Relaxed structures: Pb2SnO3

One point defect at a time was put into Pb2SnO3: Li interstitial; Cu interstitial. The perfect cell has 24 atoms. Its lattice was held, and the atoms relaxed.

Pb2SnO3 (P21/m), relaxed in rev-vdW-DF2 (VASP):
{"group": "P2_1/m", "cell": {"a": 4.996, "b": 3.974, "c": 11.88, "beta": 90.7}, "sites": [["O", "2e", 0.0026, 0.25, 0.7613], ["O", "2e", 0.011, 0.25, 0.0757], ["O", "2e", 0.0113, 0.75, 0.586], ["Pb", "2e", 0.2331, 0.75, 0.4133], ["Pb", "2e", 0.2522, 0.75, 0.7592], ["Sn", "2e", 0.2236, 0.75, 0.0818]]}

A neutral Li interstitial in Pb2SnO3 (P21/m), 24-atom cell, relaxed in rev-vdW-DF2 (VASP):
25
Lattice="-4.996 3.9737 -0.0315 4.996 3.9737 0.0315 -0.0696 -3.9737 -11.8802" pbc="T T T"
O 0.174 -0.818 -10.986
O -0.227 2.812 -10.996
Li 1.083 -2.603 -10.946
Sn 3.568 0.7 -10.9
Sn -1.149 0.843 -10.906
O 0.008 -2.99 -9.312
O -0.184 0.964 -8.932
Pb 1.132 2.925 -8.939
Pb 1.161 -0.908 -8.798
O -0.129 3.029 -6.975
O -0.174 -1.038 -6.927
Pb -1.408 1.004 -6.932
Pb 3.619 0.987 -6.876
O -0.22 0.999 -4.951
Pb -3.971 2.984 -4.916
Pb 1.034 2.983 -4.923
O -0.238 4.965 -4.888
Pb -1.425 0.999 -2.902
O -0.172 2.931 -2.863
Pb -1.464 4.973 -2.897
O 4.839 3.036 -2.799
Sn 1.079 3.095 -1.125
Sn -3.966 2.93 -1.047
O -0.066 4.947 -1.03
O 0.077 0.982 -0.681

A neutral Cu interstitial in Pb2SnO3 (P21/m), 24-atom cell, spin-polarized, relaxed in rev-vdW-DF2 (VASP):
25
Lattice="-4.996 3.9737 -0.0315 4.996 3.9737 0.0315 -0.0696 -3.9737 -11.8802" pbc="T T T"
Cu 1.809 0.993 -11.501
O -0.004 -1.056 -10.955
O -0.004 3.042 -10.955
Sn -1.16 0.993 -10.881
Sn 4.092 0.993 -10.784
O 0.023 0.993 -9.054
O -4.929 0.993 -8.996
Pb 1.333 -0.962 -8.927
Pb 1.333 2.949 -8.927
O 0.073 -0.975 -6.93
Pb -1.182 0.993 -6.944
Pb 3.835 0.993 -6.881
O 0.073 2.961 -6.93
O -0.038 0.993 -4.886
Pb -3.766 2.995 -4.931
Pb 1.23 2.965 -4.899
O 0.001 4.967 -4.897
Pb -1.292 0.993 -2.915
Pb -1.219 4.967 -2.88
O 0.024 2.98 -2.812
O 0.024 6.954 -2.812
Sn -3.778 3.125 -1.07
Sn 1.218 2.836 -1.038
O 0.085 0.993 -0.913
O 0.205 4.967 -0.758
